Crystal record: Bi8Te3 (R-3m)

The starting structure is a calculated one, made by putting other elements into a structure from the Materials Project or the Crystallography Open Database and relaxing it with the learned potential PET-OMat.

The geometry is from rVV10 (our DFT code, 420 eV cutoff) under symmetry constraints.

Computing times, on virtual CPUs of a shared AMD EPYC server
Method | k-points | One run
rVV10 (our DFT code) | 7×7×1 | 50 s on 1 CPU
r2SCAN+rVV10 (our DFT code) | 7×7×1 | 22 s on 2 CPUs
SCAN+rVV10 (VASP) | 7×7×1 | not given
HSE06 (VASP) | 3×3×1 | not given
One run is the wall time to compute the 11-atom cell from scratch, at fixed geometry with those k-points, plus any analysis of its bands, orbitals and charges, which differs between methods. Semilocal runs correct the energies, forces and stresses of HSE06 (VASP) for a coarse k-mesh, and a single run's time leaves them out.

The geometry comes from the rVV10 functional, which tends to make lattice constants too large, by up to about 3%.

The crystal is trigonal (R-3m). Its primitive cell in extended XYZ format, in Å:
11
Lattice="-4.5784 0 0 -2.2892 -3.965 0 2.2891 1.3216 22.2603" pbc="T T T"
Te 0 0 0
Te 0 0 18.552
Te -4.578 -2.643 3.708
Bi 0 0 6.177
Bi -4.578 -2.643 16.083
Bi 0 0 11.959
Bi -4.578 -2.643 10.301
Bi -2.289 -1.322 2.006
Bi -2.289 -1.322 20.254
Bi -2.289 -1.322 7.834
Bi -2.289 -1.322 14.426

Formation energy (eV/atom): rVV10 gives −0.108
Bulk modulus (GPa): rVV10 gives 34
Shear modulus (GPa): rVV10 gives 18

The tight-binding model GFN1-xTB disagrees on the bulk modulus, giving 70 GPa.

At 0 K, rVV10 finds no imaginary vibration at the zone centre.